Relaxed structures: SiO2

Films of SiO2 with (110) faces were cut to different thicknesses. Each has the bulk's composition, and bare surfaces. The in-plane lattice was held at the bulk's, and all atoms relaxed.

The (110) surface of SiO2 (C2221), 4.3 Å film, relaxed in PBEsol (GPAW):
12
Lattice="8.326 0 0 0 5.0742 0 0 0 16.3917" pbc="T T F"
O 4.54 3.855 7.062
O 7.947 3.851 7.063
O 2.082 2.705 7.469
Si 0.554 2.826 8.005
Si 3.609 2.829 8.005
O 0.001 1.312 8.195
O 4.165 1.316 8.196
Si 4.717 4.877 8.387
Si 7.772 4.873 8.387
O 6.245 4.998 8.922
O 0.377 3.847 9.329
O 3.784 3.851 9.329

The (110) surface of SiO2 (C2221), 13.0 Å film, relaxed in PBEsol (GPAW):
36
Lattice="8.326 0 0 0 5.0742 0 0 0 25.0712" pbc="T T F"
O 7.572 3.515 7.132
O 4.388 4.827 7.386
O 1.988 3.566 7.828
Si 0.342 3.212 8.175
Si 3.5 3.717 8.225
O 4.243 2.299 8.546
Si 4.838 0.791 8.579
O 0.527 1.652 8.78
O 6.323 0.731 9.114
Si 7.91 0.592 9.547
O 0.178 4.155 9.582
O 3.798 4.831 9.669
O 7.889 0.988 11.17
Si 3.645 0.001 11.364
O 4.617 1.293 11.535
O 2.106 0.28 11.759
O 4.256 3.797 12.115
Si 0.568 0.428 12.304
Si 4.731 2.383 12.767
O 0.093 4.088 12.956
O 6.269 2.532 13.312
O 0.454 1.518 13.536
Si 7.808 2.811 13.707
O 3.726 1.823 13.901
O 7.961 3.054 15.402
Si 3.747 2.219 15.525
O 4.341 3.73 15.489
O 2.16 2.08 15.957
O 4.69 1.159 16.291
O 0.08 0.512 16.526
Si 0.675 2.02 16.493
Si 7.663 4.168 16.846
Si 4.505 4.674 16.897
O 6.151 4.32 17.244
O 0.225 3.058 17.685
O 3.409 4.37 17.939
